Trigonal SbFeNi2O6 from first principles

The starting structure is that of Mn2SbFeO6 (R3), with Mn replaced by Ni.

How was it computed?
PBE: plane-wave DFT (VASP), gave the structure
PET-OMat-S: machine-learned potential, relaxed for itself

Computing times, on virtual CPUs of a shared server
Method | k-points | One run
PBE (VASP) | 8×8×8 | 3 min on 8 CPUs
PET-OMat-S | n/a | under 1 s on 1 CPU
One run is the wall time to compute the 10-atom cell from scratch, at fixed geometry with those k-points, plus any analysis of its bands, orbitals and charges, which differs between methods.

The density of states is a broadened average over interpolated bands, and can be 20% or more from the value at the Fermi level itself. The orbitals' densities at the program's own Fermi level add up to more than the PBE density of states. Two such values in three are over 10% too low, and some by half. PBE often misses the gap of magnetic compounds like this one. Bulk SbFeNi2O6 was computed with parallel spins. At its relaxed geometry under PBE, the lower of two antiparallel starts ends within 15 meV per magnetic atom, so the true order is left open.

Where are the atoms?
Trigonal, R3 (No. 146, hexagonal axes), with a = 5.109 Å, c = 13.831 Å
O 9b (0.2983, 0.2975, 0.2542), 9b (0.3643, 0.0095, 0.0803)
Fe 3a (0, 0, 0.3435)
Ni 3a (0, 0, 0.1443), 3a (0, 0, 0.8552)
Sb 3a (0, 0, 0.6535)

What is known of its stability?
At 0 K, PET-OMat-S finds no imaginary vibration in a supercell of 80 atoms.

What does the calculation predict?
Property | Method and value
Formation energy (eV/atom) | PBE gives −1.046
Spin moment per atom (μB) | PBE gives 0.50
Volume per atom (Å³) | PBE gives 10.42, PET-OMat-S gives 10.90
Bulk modulus (GPa) | PET-OMat-S gives 163
Density of states at E_F (states/eV per atom) | PBE gives 0.24

It has no band gap in PBE, and the states at the Fermi level are mainly Fe d. In Quantum ESPRESSO, PBE converged to another spin state.